Crystal record: ZrTi2Al4 (I4/mmm)

This crystal was derived from HfTi2Al4 (I4/mmm) by replacing Hf by Zr.

Method
Our DFT code relaxed the cell in r2SCAN, with our DFT code's soft PAW datasets, plane waves to 500 eV, Gaussian smearing of 0.1 eV. A copy was also relaxed with the hybrid HSE06 (our DFT code) and PBEsol (our DFT code).

Computing times, on virtual CPUs of a shared AMD EPYC server
Method | k-points | One run
r2SCAN (our DFT code) | 9×9×9 | 43 s on 1 CPU
PBEsol (our DFT code) | 9×9×9 | 31 s on 1 CPU
r2SCAN+rVV10 (VASP) | 9×9×9 | not given
TM (VASP) | 9×9×9 | not given
HSE06 (our DFT code) | 7×7×7 | 32 s on 4 CPUs
PBEsol+DMFT (w2dynamics) | 8×8×8 | not given
One run is the wall time to compute the 7-atom cell from scratch, at fixed geometry with those k-points, plus any analysis of its bands, orbitals and charges, which differs between methods. DMFT's k-points and times are for primitive cells, which can have fewer atoms, and one run covers its bands and all the iterations of its loop.

The resistivity is only the part that phonons cause in a perfect, ordered crystal, by the Boltzmann equation with harmonic phonons and no thermal expansion. In tests, half of 74 compounds measured 1.1 to 2 times r2SCAN's value, or 1.2 to 2.1 times PBEsol's, in part from their defects. A quarter measured more, carbides often several times as much, and a few about a third less than was computed. The mean over directions is the inverse of the mean conductivity, and is near a polycrystal's value. HSE06 tends to make a metal's bands too wide and its moments too large, so a GGA is often nearer to measurement.

Structure
The crystal is tetragonal, I4/mmm (No. 139), with a = 6.688 Å, c = 5.368 Å. Its sites are Al 8h (0.305, 0.305, 0); Ti 4d (0, 1/2, 1/4); Zr 2a (0, 0, 0).

Stability
At 0 K, r2SCAN finds no imaginary vibration in a supercell of 56 atoms.

Properties
Property | Method and value
Formation energy (eV/atom) | r2SCAN gives −0.490, HSE06 gives −0.490, PBEsol gives −0.442
Volume per atom (Å³) | r2SCAN gives 17.15, HSE06 gives 17.10, PBEsol gives 16.90
Resistivity from phonons at 300 K (mean over directions), in μΩ cm | r2SCAN gives 30.1, PBEsol gives 32.5
Bulk modulus (GPa) | HSE06 gives 119, PBEsol gives 117

It has no band gap in r2SCAN, and the states at the Fermi level are mainly Ti d and Zr d. It has none in HSE06 either. Dynamical mean-field theory (PBEsol+DMFT in w2dynamics; U = 3.7 eV and J = 0.57 eV on Ti d) describes the paramagnet at 600 K. Such results depend on U and J. The paramagnet is a Fermi liquid. It has a mass enhancement of 1.2 and no large unscreened d moment.